Relaxed structures: Ge4C

In Ge4C, one Ge atom in 24 (site 1 of 4) was replaced by Ga or Bi. All runs used one cell of 30 atoms, in which the atoms and the lattice relaxed.

Ge4C (P-1), relaxed in r2SCAN:
{"group": "P-1", "cell": {"a": 3.686, "b": 5.278, "c": 9.781, "alpha": 105.2, "beta": 100.85, "gamma": 90.01}, "sites": [["C", "2i", 0.3497, 0.4497, 0.6995], ["Ge", "2i", 0.0577, 0.9533, 0.1151], ["Ge", "2i", 0.1556, 0.3498, 0.3112], ["Ge", "2i", 0.2585, 0.1538, 0.5169], ["Ge", "2i", 0.4402, 0.3297, 0.8806]]}

Ge4C (P-1), relaxed in PBEsol:
{"group": "P-1", "cell": {"a": 3.674, "b": 5.278, "c": 9.767, "alpha": 105.17, "beta": 100.84, "gamma": 90.0}, "sites": [["C", "2i", 0.3497, 0.4498, 0.6995], ["Ge", "2i", 0.0582, 0.9554, 0.116], ["Ge", "2i", 0.156, 0.3533, 0.3121], ["Ge", "2i", 0.2587, 0.1547, 0.5173], ["Ge", "2i", 0.4401, 0.3308, 0.8806]]}

Ga substituting for Ge (site 1 of 4) in Ge4C (P-1), 1 in 24, relaxed in r2SCAN:
30
Lattice="-1.4261 -3.6306 5.1337 1.4261 -7.2627 -5.135 8.1992 1.8163 5.1344" pbc="T T T"
C 3.527 -5.506 -2.291
Ge 1.623 -5.488 -1.709
Ge 4.87 -5.485 -0.812
Ge 1.181 -7.271 -0.181
Ge 1.186 -3.639 -0.24
Ge 8.449 -5.44 0.221
Ge 4.724 -7.261 0.842
Ge 4.742 -3.639 0.787
Ge 8.022 -7.267 1.701
Ge 8.004 -3.621 1.702
Ga 2.483 -7.268 1.847
Ge 2.488 -3.628 1.808
Ge 2.492 0.004 1.809
C 6.118 -7.266 2.298
C 6.089 -3.631 2.287
C 2.097 -5.39 2.836
C 2.112 -1.814 2.826
Ge 5.701 -9.069 3.333
Ge 5.695 -5.449 3.325
Ge 5.699 -1.819 3.324
Ge 0.201 -5.425 3.425
Ge 0.197 -1.796 3.423
Ge 3.434 -5.433 4.313
Ge 3.454 -1.79 4.328
Ge -0.264 -3.617 4.918
Ge 7.032 -5.448 5.332
Ge 7.04 -1.816 5.339
Ge 3.331 -3.626 5.94
Ge 6.586 -3.634 6.83
C 4.675 -3.623 7.435

Ga substituting for Ge (site 1 of 4) in Ge4C (P-1), 1 in 24, relaxed in PBEsol:
30
Lattice="-1.4246 -3.6138 5.1391 1.4244 -7.2287 -5.1402 8.1897 1.8078 5.1396" pbc="T T T"
C 3.522 -5.48 -2.292
Ge 1.621 -5.467 -1.714
Ge 4.863 -5.463 -0.816
Ge 1.192 -7.239 -0.164
Ge 1.191 -3.623 -0.233
Ge 8.433 -5.413 0.212
Ge 4.739 -3.623 0.79
Ge 4.714 -7.227 0.852
Ge 8.01 -7.234 1.706
Ge 7.992 -3.602 1.708
Ge 2.488 -3.609 1.821
Ge 2.493 0.002 1.822
Ga 2.48 -7.235 1.876
C 6.11 -7.232 2.3
C 6.082 -3.614 2.288
C 2.094 -5.365 2.84
C 2.109 -1.805 2.827
Ge 5.691 -9.027 3.321
Ge 5.685 -5.423 3.312
Ge 5.689 -1.81 3.312
Ge 0.2 -5.398 3.424
Ge 0.199 -1.785 3.421
Ge 3.43 -5.407 4.314
Ge 3.447 -1.778 4.328
Ge -0.26 -3.598 4.932
Ge 7.024 -5.423 5.324
Ge 7.027 -1.808 5.333
Ge 3.331 -3.608 5.95
Ge 6.577 -3.618 6.84
C 4.671 -3.606 7.442

Bi substituting for Ge (site 1 of 4) in Ge4C (P-1), 1 in 24, relaxed in r2SCAN:
30
Lattice="-1.4268 -3.7787 5.0981 1.427 -7.561 -5.1005 8.2097 1.8908 5.1009" pbc="T T T"
C 3.505 -6.02 -2.192
Ge 1.606 -5.721 -1.68
Ge 4.886 -5.701 -0.788
Ge 1.043 -7.596 -0.352
Ge 1.237 -3.762 -0.299
Ge 8.438 -5.664 0.265
Ge 4.97 -7.583 0.695
Ge 4.723 -3.764 0.747
Ge 7.988 -3.786 1.665
Ge 2.477 -3.676 1.8
Ge 2.484 -0.102 1.829
Bi 2.514 -7.551 1.865
C 6.161 -7.582 2.297
C 6.082 -3.789 2.258
C 2.118 -1.893 2.811
C 2.064 -5.312 2.893
Ge 5.728 -9.443 3.308
Ge 5.689 -5.66 3.279
Ge 5.724 -1.905 3.289
Ge 0.169 -5.577 3.432
Ge 0.205 -1.931 3.42
Ge 3.437 -5.594 4.324
Ge 3.473 -1.933 4.306
Ge -0.282 -3.762 4.906
Ge 7.075 -1.894 5.3
Ge 6.948 -5.672 5.352
Ge 3.339 -3.774 5.925
Ge 6.595 -3.751 6.759
Ge 6.638 -0.022 6.761
C 4.69 -3.752 7.403

Bi substituting for Ge (site 1 of 4) in Ge4C (P-1), 1 in 24, relaxed in PBEsol:
30
Lattice="-1.4224 -3.7718 5.0881 1.4234 -7.548 -5.0909 8.1961 1.8872 5.094" pbc="T T T"
C 3.497 -6.017 -2.189
Ge 1.606 -5.716 -1.679
Ge 4.872 -5.688 -0.789
Ge 1.044 -7.583 -0.33
Ge 1.248 -3.752 -0.3
Ge 8.413 -5.656 0.261
Ge 4.969 -7.571 0.696
Ge 4.717 -3.756 0.748
Ge 7.971 -3.781 1.673
Ge 2.475 -3.661 1.807
Ge 2.483 -0.11 1.837
Bi 2.518 -7.538 1.894
C 6.153 -7.57 2.299
C 6.069 -3.786 2.256
C 2.114 -1.889 2.808
C 2.06 -5.292 2.887
Ge 5.714 -9.424 3.288
Ge 5.678 -5.656 3.253
Ge 5.712 -1.9 3.266
Ge 0.172 -5.562 3.415
Ge 0.209 -1.926 3.416
Ge 3.431 -5.585 4.308
Ge 3.467 -1.934 4.295
Ge -0.279 -3.755 4.905
Ge 6.923 -5.664 5.338
Ge 7.065 -1.889 5.28
Ge 3.338 -3.771 5.919
Ge 6.581 -3.742 6.748
Ge 6.628 -0.023 6.756
C 4.684 -3.743 7.394
